Relaxed structures: NaLiZnO2

In NaLiZnO2, one Li atom in 6 was replaced by Mg or Co. All runs used one cell of 30 atoms, in which the atoms and the lattice relaxed.

NaLiZnO2 (C2/m), relaxed in r2SCAN:
{"group": "C2/m", "cell": {"a": 10.739, "b": 3.246, "c": 6.705, "beta": 100.92}, "sites": [["Li", "4i", 0.1818, 0, 0.5496], ["Na", "4i", 0.1811, 0, 0.1539], ["O", "4i", 0.1313, 0, 0.8118], ["O", "4i", 0.1327, 0.5, 0.4094], ["Zn", "4i", 0.0424, 0.5, 0.7097]]}

NaLiZnO2 (C2/m), relaxed in PBEsol:
{"group": "C2/m", "cell": {"a": 10.758, "b": 3.246, "c": 6.74, "beta": 101.36}, "sites": [["Li", "4i", 0.181, 0, 0.5488], ["Na", "4i", 0.1792, 0, 0.1522], ["O", "4i", 0.1313, 0, 0.8105], ["O", "4i", 0.1331, 0.5, 0.4077], ["Zn", "4i", 0.0423, 0.5, 0.7083]]}

NaLiZnO2 (C2/m), relaxed in r2SCAN+rVV10:
{"group": "C2/m", "cell": {"a": 10.688, "b": 3.236, "c": 6.668, "beta": 100.64}, "sites": [["Li", "4i", 0.1819, 0, 0.5501], ["Na", "4i", 0.1812, 0, 0.1546], ["O", "4i", 0.1314, 0, 0.8131], ["O", "4i", 0.1329, 0.5, 0.41], ["Zn", "4i", 0.0422, 0.5, 0.7107]]}

Mg substituting for Li in NaLiZnO2 (C2/m), 1 in 6, relaxed in r2SCAN:
30
Lattice="1.8863 0 -6.6784 -5.6722 -4.8019 0.0843 -5.6722 4.8019 0.0843" pbc="T T T"
Na -1.892 -1.575 -5.604
Na -7.473 0 -5.629
Na -1.892 1.575 -5.604
O 0.02 0 -5.3
O -5.648 -1.592 -5.217
O -5.648 1.592 -5.217
Zn -4.625 -3.197 -4.898
Zn -4.625 3.197 -4.898
Zn -4.608 0 -4.823
O -2.895 -3.209 -4.133
O -2.898 0 -4.102
O -2.895 3.209 -4.133
Li -6.565 -1.66 -3.484
Li -0.97 0 -3.536
Li -6.565 1.66 -3.484
Li -2.822 -1.589 -3.034
Mg -8.489 0 -2.957
Li -2.822 1.589 -3.034
O -6.586 -3.203 -2.378
O -6.598 0 -2.404
O -6.586 3.203 -2.378
Zn -4.847 0 -1.691
Zn -4.896 -3.164 -1.611
Zn -4.896 3.164 -1.611
O -3.829 -1.596 -1.281
O -9.485 0 -1.27
O -3.829 1.596 -1.281
Na -1.936 0 -0.985
Na -7.537 -1.693 -0.835
Na -7.537 1.693 -0.835

Mg substituting for Li in NaLiZnO2 (C2/m), 1 in 6, relaxed in PBEsol:
30
Lattice="1.909 0 -6.7087 -5.6823 -4.8102 0.1012 -5.6823 4.8102 0.1012" pbc="T T T"
Na -1.904 -1.578 -5.636
Na -7.491 0 -5.638
Na -1.904 1.578 -5.636
O 0.041 0 -5.311
O -5.64 -1.594 -5.208
O -5.64 1.594 -5.208
Zn -4.638 -3.2 -4.852
Zn -4.638 3.2 -4.852
Zn -4.609 0 -4.795
O -2.881 -3.212 -4.15
O -2.881 3.212 -4.15
O -2.88 0 -4.118
Li -6.565 -1.66 -3.472
Li -0.957 0 -3.544
Li -6.565 1.66 -3.472
Li -2.822 -1.591 -3.041
Li -2.822 1.591 -3.041
Mg -8.507 0 -2.945
O -6.598 -3.208 -2.362
O -6.61 0 -2.384
O -6.598 3.208 -2.362
Zn -4.883 -3.164 -1.656
Zn -4.842 0 -1.713
Zn -4.883 3.164 -1.656
O -3.832 -1.598 -1.286
O -9.511 0 -1.251
O -3.832 1.598 -1.286
Na -1.911 0 -0.969
Na -7.514 -1.693 -0.8
Na -7.514 1.693 -0.8

Mg substituting for Li in NaLiZnO2 (C2/m), 1 in 6, relaxed in r2SCAN+rVV10:
30
Lattice="1.857 0 -6.641 -5.6434 -4.7868 0.0671 -5.6434 4.7868 0.0671" pbc="T T T"
Na -1.896 -1.569 -5.579
Na -7.453 0 -5.619
Na -1.896 1.569 -5.579
O -0.001 0 -5.284
O -5.636 -1.587 -5.22
O -5.636 1.587 -5.22
Zn -4.611 -3.188 -4.905
Zn -4.611 3.188 -4.905
Zn -4.6 0 -4.818
O -2.89 -3.195 -4.121
O -2.899 0 -4.079
O -2.89 3.195 -4.121
Li -6.538 -1.656 -3.492
Li -0.971 0 -3.526
Li -6.538 1.656 -3.492
Li -2.82 -1.587 -3.022
Mg -8.461 0 -2.966
Li -2.82 1.587 -3.022
O -6.559 -3.193 -2.393
O -6.568 0 -2.42
O -6.559 3.193 -2.393
Zn -4.824 0 -1.698
Zn -4.883 -3.155 -1.598
Zn -4.883 3.155 -1.598
O -3.81 -1.592 -1.275
O -9.438 0 -1.276
O -3.81 1.592 -1.275
Na -1.93 0 -0.988
Na -7.506 -1.684 -0.859
Na -7.506 1.684 -0.859

Co substituting for Li in NaLiZnO2 (C2/m), 1 in 6, spin-polarized, relaxed in r2SCAN:
30
Lattice="1.9273 0 -6.6269 -5.7295 -4.7238 0.1021 -5.7295 4.7238 0.1021" pbc="T T T"
Na -1.846 -1.575 -5.589
Na -1.846 1.575 -5.589
Na -7.502 0 -5.445
O -0.013 0 -5.333
O -5.642 -1.585 -5.103
O -5.642 1.585 -5.103
Zn -4.672 -3.209 -4.694
Zn -4.625 0 -4.705
Zn -4.672 3.209 -4.694
O -2.845 -3.188 -4.214
O -2.845 3.188 -4.214
O -2.875 0 -4.103
Li -0.976 0 -3.516
Li -6.7 -1.549 -3.394
Li -6.7 1.549 -3.394
Li -2.806 -1.598 -3.037
Li -2.806 1.598 -3.037
Co -8.944 0 -2.826
O -6.666 -3.139 -2.31
O -6.62 0 -2.269
O -6.666 3.139 -2.31
Zn -4.899 -3.124 -1.757
Zn -4.899 3.124 -1.757
Zn -4.846 0 -1.703
O -3.833 -1.591 -1.299
O -3.833 1.591 -1.299
O -9.592 0 -1.042
Na -1.953 0 -1.001
Na -7.608 -1.609 -0.804
Na -7.608 1.609 -0.804

Co substituting for Li in NaLiZnO2 (C2/m), 1 in 6, spin-polarized, relaxed in PBEsol:
30
Lattice="1.9428 0 -6.6185 -5.7681 -4.7091 0.1041 -5.7681 4.7091 0.1041" pbc="T T T"
Na -1.885 -1.572 -5.588
Na -1.885 1.572 -5.588
Na -7.553 0 -5.488
O -0.053 0 -5.33
O -5.699 -1.572 -5.082
O -5.699 1.572 -5.082
Zn -4.766 -3.2 -4.628
Zn -4.67 0 -4.646
Zn -4.766 3.2 -4.628
O -2.887 -3.19 -4.17
O -2.887 3.19 -4.17
O -2.903 0 -4.085
Li -0.982 0 -3.51
Li -6.728 -1.515 -3.358
Li -6.728 1.515 -3.358
Li -2.822 -1.59 -3.007
Co -9.061 0 -2.978
Li -2.822 1.59 -3.007
O -6.707 -3.129 -2.305
O -6.707 3.129 -2.305
O -6.576 0 -2.236
Zn -4.928 -3.124 -1.787
Zn -4.928 3.124 -1.787
Zn -4.809 0 -1.695
O -3.833 -1.619 -1.295
O -3.833 1.619 -1.295
O -9.592 0 -1.134
Na -1.921 0 -0.976
Na -7.637 -1.562 -0.817
Na -7.637 1.562 -0.817

Co substituting for Li in NaLiZnO2 (C2/m), 1 in 6, spin-polarized, relaxed in r2SCAN+rVV10:
30
Lattice="1.9096 0 -6.586 -5.7062 -4.7096 0.0929 -5.7062 4.7096 0.0929" pbc="T T T"
Na -1.848 -1.569 -5.562
Na -1.848 1.569 -5.562
Na -7.469 0 -5.421
O -0.026 0 -5.307
O -5.63 -1.581 -5.087
O -5.63 1.581 -5.087
Zn -4.659 -3.201 -4.676
Zn -4.612 0 -4.688
Zn -4.659 3.201 -4.676
O -2.836 -3.174 -4.193
O -2.836 3.174 -4.193
O -2.867 0 -4.081
Li -0.976 0 -3.503
Li -6.676 -1.549 -3.389
Li -6.676 1.549 -3.389
Li -2.801 -1.593 -3.021
Li -2.801 1.593 -3.021
Co -8.904 0 -2.823
O -6.644 -3.13 -2.309
O -6.605 0 -2.271
O -6.644 3.13 -2.309
Zn -4.883 -3.119 -1.746
Zn -4.833 0 -1.701
Zn -4.883 3.119 -1.746
O -3.818 -1.586 -1.294
O -3.818 1.586 -1.294
O -9.548 0 -1.038
Na -1.951 0 -1.001
Na -7.58 -1.606 -0.809
Na -7.58 1.606 -0.809
